Relaxed structures: Ga5As4Bi

In Ga5As4Bi, one As atom in 12 (site 2 of 2) was replaced by P or Se. All runs used one cell of 30 atoms, in which the atoms and the lattice relaxed.

Ga5As4Bi (Cm), relaxed in PBEsol (VASP):
{"group": "Cm", "cell": {"a": 7.092, "b": 20.505, "c": 4.081, "beta": 125.07}, "sites": [["As", "4b", 0.249, 0.2044, 0.249], ["As", "4b", 0.2507, 0.3957, 0.2506], ["Bi", "2a", 0.2471, 0, 0.2477], ["Ga", "2a", 0.0409, 0.5, 0.0413], ["Ga", "4b", 0.4905, 0.3901, 0.9902], ["Ga", "4b", 0.4908, 0.1997, 0.9907]]}

P substituting for As (site 2 of 2) in Ga5As4Bi (Cm), 1 in 12, relaxed in PBEsol (VASP):
30
Lattice="-4.0695 0.0006 -5.8058 -8.1086 -0.0005 5.7843 -2.0347 10.2342 -2.9039" pbc="T T T"
Bi -6.09 10.222 -7.284
Ga -4.075 10.153 -5.528
As -8.126 4.192 -4.365
As -4.065 4.2 -4.364
As -8.111 8.1 -4.362
P -4.068 8.086 -4.354
Ga -10.162 4.095 -2.964
Ga -6.095 4.086 -2.958
Ga -10.155 7.987 -2.968
Ga -6.041 7.984 -3.005
Ga -2.098 7.981 -2.995
Ga -6.09 0.002 -2.666
As -10.148 2.133 -1.472
As -6.092 2.134 -1.45
As -2.032 2.102 -1.456
As -10.161 6.061 -1.463
As -6.08 6.062 -1.482
As -2.029 6.061 -1.464
Bi -10.161 10.232 -1.478
Bi -6.075 10.226 -1.496
Ga -12.179 2.254 -0.073
Ga -8.129 2.255 -0.06
Ga -4.059 2.255 -0.054
Ga -4.059 6.15 -0.063
Ga -8.116 6.163 -0.08
Ga -12.186 6.202 -0.042
Ga -8.112 10.228 0.219
As -8.114 4.197 1.423
As -8.128 8.101 1.44
Ga -10.141 4.077 2.835

Se substituting for As (site 2 of 2) in Ga5As4Bi (Cm), 1 in 12, relaxed in PBEsol (VASP):
30
Lattice="-4.1364 -0.0012 -5.8267 -8.2028 0.0016 5.7772 -2.0685 10.2977 -2.911" pbc="T T T"
Bi -4.167 0.019 -4.375
As -8.246 4.205 -4.39
As -4.129 4.193 -4.358
As -8.253 8.143 -4.392
Se -4.128 8.145 -4.38
Ga -10.303 4.105 -2.995
Ga -6.2 4.103 -2.984
Ga -10.31 8.028 -3.003
Ga -6.264 8.05 -2.93
Ga -2.061 0.076 -2.76
Ga -6.202 0.004 -2.666
As -10.278 2.146 -1.488
As -6.181 2.153 -1.464
As -10.276 6.088 -1.5
As -6.164 6.075 -1.483
As -2.077 6.084 -1.464
Bi -10.244 10.286 -1.513
As -2.061 2.16 -1.442
Ga -12.333 2.273 -0.12
Ga -8.239 2.263 -0.084
Ga -4.13 2.276 -0.081
Ga -12.343 6.1 -0.142
Ga -8.226 6.171 -0.086
Ga -4.127 6.177 -0.055
Bi -4.083 0.027 1.43
As -8.21 4.205 1.417
As -8.199 8.147 1.399
Ga -10.261 4.108 2.805
Ga -10.19 8.055 2.849
Ga -6.146 0.007 3.113
